Orthorhombic In2SnGeGa2S6 from first principles

This crystal was modelled from InGeGaTe3 (I4mm; itself made from InTe by substitution) by replacing 50% of the Ge by Sn in an ordered pattern, then replacing Te by S.

How was it computed?
We optimised the atoms and lattice with plane-wave r2SCAN in our DFT code, keeping the symmetry. For comparison we relaxed it with the hybrid HSE06 (our DFT code) and PBEsol (our DFT code).

Computing times, on virtual CPUs of a shared AMD EPYC server
Method | k-points | One run
r2SCAN (our DFT code) | 6×6×6 | 2.2 min on 1 CPU
r2SCAN (GPAW) | 6×6×6 | not given
PBEsol (our DFT code) | 6×6×6 | 2 min on 1 CPU
rMS-RPBEl (VASP) | 6×6×6 | not given
r2SCAN+SOC (our DFT code) | 6×6×6 | 3.6 min on 2 CPUs
HSE06 (our DFT code) | 6×6×6 | 1.8 min on 8 CPUs
One run is the wall time to compute the 12-atom cell from scratch, at fixed geometry with those k-points, plus any analysis of its bands, orbitals and charges, which differs between methods.

A machine-learned potential finds that this structure, once disturbed, distorts and gains at least 40 meV per atom. The formation energy's elemental references include the S8 molecule. HSE06 tends to make a metal's bands too wide and its moments too large, so a GGA is often nearer to measurement. The density of states is a broadened average over interpolated bands, and can be 20% or more from the value at the Fermi level itself.

Where are the atoms?
The crystal is orthorhombic, Amm2 (No. 38), with a = 5.489 Å, b = 5.487 Å, c = 16.738 Å. Its sites are Ga 2a (0, 0, 0.6656), 2b (1/2, 0, 0.1664); Sn 2b (1/2, 0, 0.8281); Ge 2a (0, 0, 0.3210); In 2a (0, 0, 0.9979), 2b (1/2, 0, 0.4997); S 2b (1/2, 0, 0.6665), 2a (0, 0, 0.1745), 2a (0, 0, 0.8315), 2b (1/2, 0, 0.3337), 2a (0, 0, 0.5083), 2b (1/2, 0, 0.0067).

What is known of its stability?
At 0 K, the machine-learned potential PET-OMat-S finds it unstable, with imaginary vibration at the zone centre (down to 114i cm⁻¹).

What does the calculation predict?
Property | r2SCAN | HSE06 | PBEsol
Formation energy (eV/atom) | −0.396 | −0.311 | −0.396
Volume per atom (Å³) | 21.01 | 21.00 | 20.37
Density of states within 0.4 eV of E_F (states/eV per atom) | 0.33 | 0.29 | 0.36

It has no band gap in r2SCAN. It has none in HSE06 either.